Relaxed structures: Ca2MnSbO6

In Ca2MnSbO6, one Mn atom in 4 was replaced by Fe or Co. All runs used one cell of 40 atoms, in which the atoms and the lattice relaxed.

Ca2MnSbO6 (P21/m), spin-polarized, not the ground state, relaxed in r2SCAN:
{"group": "P2_1/m", "cell": {"a": 5.52, "b": 7.609, "c": 5.605, "beta": 94.01}, "sites": [["Ca", "2e", 0.0206, 0.25, 0.5602], ["Ca", "2e", 0.4914, 0.75, 0.9617], ["Mn", "2a", 0, 0, 0], ["O", "2e", 0.0789, 0.75, 0.0334], ["O", "2e", 0.3984, 0.75, 0.5372], ["O", "4f", 0.1976, 0.0469, 0.2953], ["O", "4f", 0.3191, 0.0494, 0.7787], ["Sb", "2d", 0.5, 0, 0.5]]}

Ca2MnSbO6 (P21/m), spin-polarized, not the ground state, relaxed in PBEsol:
{"group": "P2_1/m", "cell": {"a": 5.503, "b": 7.598, "c": 5.591, "beta": 94.01}, "sites": [["Ca", "2e", 0.0222, 0.25, 0.5629], ["Ca", "2e", 0.49, 0.75, 0.9617], ["Mn", "2a", 0, 0, 0], ["O", "2e", 0.0797, 0.75, 0.0346], ["O", "2e", 0.3934, 0.75, 0.5403], ["O", "4f", 0.1947, 0.0485, 0.2942], ["O", "4f", 0.3177, 0.0509, 0.7811], ["Sb", "2d", 0.5, 0, 0.5]]}

Ca2MnSbO6 (P21/m), spin-polarized, not the ground state, relaxed in r2SCAN+rVV10:
{"group": "P2_1/m", "cell": {"a": 5.498, "b": 7.59, "c": 5.586, "beta": 93.79}, "sites": [["Ca", "2e", 0.0205, 0.25, 0.5602], ["Ca", "2e", 0.4931, 0.75, 0.9609], ["Mn", "2a", 0, 0, 0], ["O", "2e", 0.0798, 0.75, 0.033], ["O", "2e", 0.3977, 0.75, 0.5365], ["O", "4f", 0.1979, 0.0475, 0.2952], ["O", "4f", 0.3179, 0.0494, 0.7796], ["Sb", "2d", 0.5, 0, 0.5]]}

Ca2MnSbO6 (P21/m), spin-polarized, not the ground state, relaxed in HSE06:
{"group": "P2_1/m", "cell": {"a": 5.531, "b": 7.589, "c": 5.609, "beta": 94.55}, "sites": [["Ca", "2e", 0.0208, 0.25, 0.5591], ["Ca", "2e", 0.4878, 0.75, 0.9632], ["Mn", "2a", 0, 0, 0], ["O", "2e", 0.0768, 0.75, 0.034], ["O", "2e", 0.4001, 0.75, 0.538], ["O", "4f", 0.1969, 0.0455, 0.2956], ["O", "4f", 0.3223, 0.0493, 0.7768], ["Sb", "2d", 0.5, 0, 0.5]]}

Ca2MnSbO6 (P21/m), spin-polarized, not the ground state, relaxed in HSE12s:
{"group": "P2_1/m", "cell": {"a": 5.498, "b": 7.553, "c": 5.578, "beta": 94.3}, "sites": [["Ca", "2e", 0.02, 0.25, 0.5581], ["Ca", "2e", 0.4894, 0.75, 0.9631], ["Mn", "2a", 0, 0, 0], ["O", "2e", 0.0762, 0.75, 0.0328], ["O", "2e", 0.4021, 0.75, 0.5362], ["O", "4f", 0.1988, 0.0449, 0.2955], ["O", "4f", 0.3209, 0.0485, 0.7767], ["Sb", "2d", 0.5, 0, 0.5]]}

Fe substituting for Mn in Ca2MnSbO6 (P21/m), 1 in 4, spin-polarized, not the ground state, relaxed in r2SCAN:
40
Lattice="5.175 -0.0004 5.6457 -0.0056 7.6373 0.0046 -5.8041 0.0077 5.5255" pbc="T T T"
Mn 0 0 0
Fe -0.003 3.819 0.002
O 1.017 4.179 1.679
O 1.007 7.269 1.679
Ca -0.241 1.902 2.454
O -2.344 5.727 2.578
Sb -2.902 0.004 2.763
Sb 2.587 0 2.823
Sb -2.905 3.823 2.765
Sb 2.585 3.818 2.825
O 2.01 1.908 3.018
Ca -0.068 5.729 3.143
O -1.318 0.351 3.927
O -1.34 3.464 3.913
O -4.044 4.182 4.346
O -4.01 7.259 4.318
O 1.489 4.199 4.394
O 1.483 7.259 4.393
Ca -3.074 1.91 5.343
Ca 2.431 1.913 5.388
O -0.744 5.72 5.419
O 4.756 5.757 5.477
Mn -0.315 0.004 5.586
Mn -0.317 3.822 5.588
O -5.391 1.888 5.699
O 0.109 1.924 5.757
Ca -3.066 5.732 5.788
Ca 2.439 5.734 5.833
O -2.118 0.386 6.783
O -2.123 3.446 6.781
O 3.409 3.463 6.83
O 3.375 0.386 6.858
O 0.683 7.294 7.249
O 0.705 4.181 7.263
Ca -0.567 1.916 8.033
O -2.645 5.736 8.157
O 1.71 1.918 8.598
Ca -0.394 5.743 8.721
O -1.642 0.376 9.497
O -1.651 3.466 9.496

Fe substituting for Mn in Ca2MnSbO6 (P21/m), 1 in 4, spin-polarized, not the ground state, relaxed in PBEsol:
40
Lattice="5.161 0.0012 5.643 -0.0025 7.6451 0.004 -5.7524 0.0051 5.4898" pbc="T T T"
Mn 0 0 0
Fe -0.001 3.823 0.002
O 1.006 4.196 1.673
O 1.002 7.26 1.663
Ca -0.24 1.907 2.427
O -2.295 5.732 2.548
Sb -2.876 0.003 2.745
Sb -2.877 3.825 2.747
Sb 2.58 0.001 2.821
Sb 2.579 3.823 2.823
O 1.983 1.91 3.024
Ca -0.052 5.732 3.151
O -1.293 0.364 3.919
O -1.302 3.456 3.899
O -4.008 4.202 4.334
O -4 7.259 4.313
O 1.48 4.212 4.405
O 1.465 7.259 4.4
Ca -3.031 1.912 5.311
Ca 2.435 1.915 5.375
O -0.724 5.727 5.399
O 4.738 5.773 5.474
Mn -0.296 0.003 5.566
Mn -0.297 3.826 5.568
O -5.332 1.878 5.663
O 0.13 1.925 5.738
Ca -3.029 5.736 5.761
Ca 2.437 5.739 5.826
O -2.059 0.393 6.737
O -2.074 3.439 6.731
O 3.406 0.393 6.824
O 3.414 3.449 6.803
O 0.708 4.196 7.238
O 0.699 7.287 7.218
Ca -0.542 1.919 7.986
O -2.577 5.741 8.112
O 1.701 1.919 8.589
Ca -0.354 5.744 8.71
O -1.596 0.391 9.473
O -1.6 3.456 9.464

Fe substituting for Mn in Ca2MnSbO6 (P21/m), 1 in 4, spin-polarized, not the ground state, relaxed in r2SCAN+rVV10:
40
Lattice="5.164 -0.0003 5.6375 -0.0054 7.6184 0.0045 -5.7729 0.0075 5.5001" pbc="T T T"
Mn 0 0 0
Fe -0.003 3.809 0.002
O 1.014 4.171 1.678
O 1.005 7.248 1.677
Ca -0.235 1.897 2.446
O -2.328 5.713 2.569
Sb -2.886 0.004 2.75
Sb 2.582 0 2.819
Sb -2.889 3.813 2.752
Sb 2.579 3.809 2.821
O 2.005 1.904 3.01
Ca -0.063 5.714 3.135
O -1.306 0.353 3.913
O -1.328 3.452 3.897
O -4.025 4.171 4.333
O -3.993 7.241 4.304
O 1.486 4.188 4.39
O 1.48 7.241 4.388
Ca -3.047 1.906 5.319
Ca 2.436 1.908 5.373
O -0.736 5.706 5.405
O 4.742 5.744 5.471
Mn -0.304 0.004 5.569
Mn -0.307 3.813 5.571
O -5.356 1.882 5.671
O 0.122 1.92 5.737
Ca -3.05 5.717 5.769
Ca 2.433 5.72 5.823
O -2.095 0.384 6.754
O 3.379 0.385 6.838
O -2.1 3.437 6.752
O 3.41 3.455 6.81
O 0.713 4.174 7.245
O 0.692 7.273 7.229
Ca -0.551 1.912 8.007
O -2.619 5.722 8.132
O 1.714 1.913 8.573
Ca -0.379 5.728 8.696
O -1.62 0.378 9.465
O -1.628 3.455 9.464

Fe substituting for Mn in Ca2MnSbO6 (P21/m), 1 in 4, spin-polarized, not the ground state, relaxed in HSE06:
40
Lattice="5.1592 -0.0026 5.6178 -0.008 7.6185 0.0038 -5.8398 0.0089 5.5472" pbc="T T T"
Mn 0 0 0
Fe -0.004 3.809 0.002
O 1.011 4.162 1.675
O 0.995 7.258 1.672
Ca -0.253 1.895 2.462
O -2.372 5.712 2.583
Sb -2.92 0.004 2.774
Sb 2.58 -0.001 2.809
Sb -2.924 3.814 2.775
Sb 2.576 3.808 2.811
O 2.008 1.902 3.009
Ca -0.081 5.715 3.131
O -1.334 0.343 3.928
O -1.36 3.465 3.924
O -4.065 4.168 4.346
O -4.017 7.241 4.321
O 1.485 4.185 4.373
O 1.482 7.241 4.37
Ca -3.123 1.904 5.362
Ca 2.394 1.909 5.381
O -0.763 5.709 5.411
O 4.745 5.747 5.443
Mn -0.34 0.003 5.582
Mn -0.344 3.812 5.584
O -5.433 1.878 5.726
O 0.075 1.916 5.757
Ca -3.082 5.716 5.788
Ca 2.435 5.721 5.806
O -2.17 0.384 6.799
O 3.329 0.384 6.848
O -2.173 3.44 6.795
O 3.376 3.457 6.823
O 0.672 4.16 7.245
O 0.646 7.282 7.241
Ca -0.607 1.91 8.038
O -2.697 5.723 8.16
O 1.683 1.913 8.586
Ca -0.436 5.73 8.707
O -1.684 0.367 9.497
O -1.699 3.463 9.493

Fe substituting for Mn in Ca2MnSbO6 (P21/m), 1 in 4, spin-polarized, not the ground state, relaxed in HSE12s:
40
Lattice="5.1418 -0.0037 5.5998 -0.0081 7.5798 0.0025 -5.7975 0.0082 5.5087" pbc="T T T"
Mn 0 0 0
Fe -0.004 3.79 0.001
O 1.016 4.136 1.669
O 1.003 7.224 1.667
Ca -0.243 1.884 2.455
O -2.366 5.683 2.574
Sb -2.899 0.004 2.754
Sb 2.571 -0.002 2.8
Sb -2.903 3.794 2.756
Sb 2.567 3.788 2.801
O 2.014 1.892 2.989
Ca -0.079 5.686 3.108
O -1.33 0.335 3.905
O -1.355 3.452 3.902
O -4.042 4.14 4.314
O -3.993 7.21 4.29
O 1.476 7.21 4.349
O 1.478 4.158 4.352
Ca -3.089 1.892 5.329
Ca 2.397 1.897 5.358
O -0.745 5.679 5.389
O 4.729 5.718 5.427
Mn -0.328 0.002 5.554
Mn -0.332 3.792 5.555
O -5.393 1.867 5.684
O 0.081 1.905 5.722
Ca -3.061 5.687 5.753
Ca 2.425 5.692 5.782
O -2.14 0.375 6.762
O 3.329 0.375 6.821
O -2.142 3.426 6.759
O 3.378 3.444 6.797
O 0.691 4.132 7.209
O 0.666 7.249 7.206
Ca -0.585 1.898 8.003
O -2.678 5.692 8.122
O 1.702 1.902 8.537
Ca -0.421 5.7 8.656
O -1.667 0.36 9.444
O -1.68 3.448 9.442

Co substituting for Mn in Ca2MnSbO6 (P21/m), 1 in 4, spin-polarized, not the ground state, relaxed in r2SCAN:
40
Lattice="5.1935 -0.0085 5.6839 -0.0044 7.6822 -0.0075 -5.6739 -0.0015 5.4252" pbc="T T T"
Mn 0 0 0
Co -0.002 3.841 -0.004
O 1.052 4.191 1.708
O 1.054 7.295 1.658
Ca -0.199 1.949 2.405
O -2.304 5.761 2.528
Sb -2.837 -0.001 2.713
Sb -2.839 3.84 2.709
Sb 2.597 -0.004 2.842
Sb 2.595 3.837 2.838
O 2.042 1.905 2.988
Ca -0.042 5.746 3.112
O -1.287 0.357 3.871
O -1.249 3.513 3.892
O -3.94 4.218 4.25
O -3.982 7.317 4.278
O 1.491 4.199 4.427
O 1.451 7.303 4.4
Ca -2.977 1.92 5.284
Ca 2.542 1.935 5.378
O -0.676 5.783 5.397
O 4.775 5.838 5.523
Mn -0.24 -0.005 5.555
O -5.26 1.835 5.579
Mn -0.242 3.836 5.551
O 0.191 1.889 5.705
Ca -3.027 5.737 5.724
Ca 2.492 5.752 5.818
O -1.936 0.37 6.702
O -1.976 3.473 6.674
O 3.497 0.356 6.823
O 3.456 3.455 6.851
O 0.764 4.159 7.21
O 0.802 7.316 7.231
Ca -0.443 1.926 7.989
O -2.527 5.767 8.114
O 1.819 1.912 8.574
Ca -0.286 5.723 8.697
O -1.539 0.377 9.444
O -1.537 3.481 9.394

Co substituting for Mn in Ca2MnSbO6 (P21/m), 1 in 4, spin-polarized, not the ground state, relaxed in PBEsol:
40
Lattice="5.1673 -0.0073 5.6666 -0.0051 7.6997 -0.0051 -5.6264 0.0007 5.3915" pbc="T T T"
Mn 0 0 0
Co -0.003 3.85 -0.003
O 1.036 7.297 1.648
O 1.025 4.215 1.693
Ca -0.205 1.95 2.372
O -2.264 5.776 2.505
Sb -2.813 0 2.696
Sb -2.816 3.85 2.693
Sb 2.584 -0.004 2.833
Sb 2.581 3.846 2.831
O 2.015 1.914 2.982
Ca -0.036 5.76 3.114
O -1.255 0.37 3.863
O -1.216 3.508 3.879
O -3.924 4.238 4.247
O -3.96 7.321 4.272
O 1.456 4.21 4.441
O 1.434 7.313 4.409
Ca -2.941 1.928 5.247
Ca 2.527 1.934 5.358
O -0.668 5.789 5.37
Mn -0.23 -0.003 5.529
O -5.207 1.836 5.542
Mn -0.232 3.847 5.526
O 4.743 5.857 5.511
O 0.204 1.905 5.683
Ca -2.991 5.76 5.695
Ca 2.477 5.765 5.806
O -1.898 0.38 6.644
O -1.92 3.483 6.612
O 3.496 0.372 6.781
O 3.459 3.456 6.806
O 0.752 4.185 7.174
O 0.79 7.323 7.19
Ca -0.428 1.933 7.939
O -2.479 5.779 8.071
O 1.8 1.917 8.548
Ca -0.259 5.743 8.681
O -1.5 0.396 9.405
O -1.489 3.478 9.36

Co substituting for Mn in Ca2MnSbO6 (P21/m), 1 in 4, spin-polarized, not the ground state, relaxed in r2SCAN+rVV10:
40
Lattice="5.1788 -0.0082 5.6715 -0.0043 7.6612 -0.0072 -5.651 -0.0014 5.4071" pbc="T T T"
Mn 0 0 0
Co -0.002 3.831 -0.004
O 1.044 4.179 1.705
O 1.044 7.279 1.658
Ca -0.196 1.943 2.397
O -2.291 5.745 2.524
Sb -2.826 -0.001 2.704
Sb -2.828 3.83 2.7
Sb 2.589 -0.004 2.836
Sb 2.587 3.827 2.832
O 2.036 1.9 2.984
Ca -0.04 5.731 3.105
O -1.279 0.361 3.857
O -1.24 3.5 3.88
O -3.926 4.205 4.242
O -3.967 7.297 4.271
O 1.487 4.189 4.42
O 1.45 7.281 4.394
Ca -2.959 1.916 5.263
Ca 2.537 1.931 5.364
O -0.675 5.767 5.383
Mn -0.236 -0.005 5.539
Mn -0.238 3.826 5.536
O 4.761 5.821 5.516
O -5.238 1.831 5.556
O 0.198 1.884 5.688
Ca -3.014 5.721 5.707
Ca 2.483 5.736 5.809
O -1.927 0.37 6.677
O -1.964 3.462 6.652
O 3.49 0.354 6.8
O 3.449 3.447 6.83
O 0.764 4.152 7.191
O 0.802 7.291 7.214
Ca -0.437 1.921 7.967
O -2.513 5.751 8.087
O 1.815 1.907 8.547
Ca -0.28 5.708 8.674
O -1.52 0.373 9.414
O -1.521 3.473 9.366
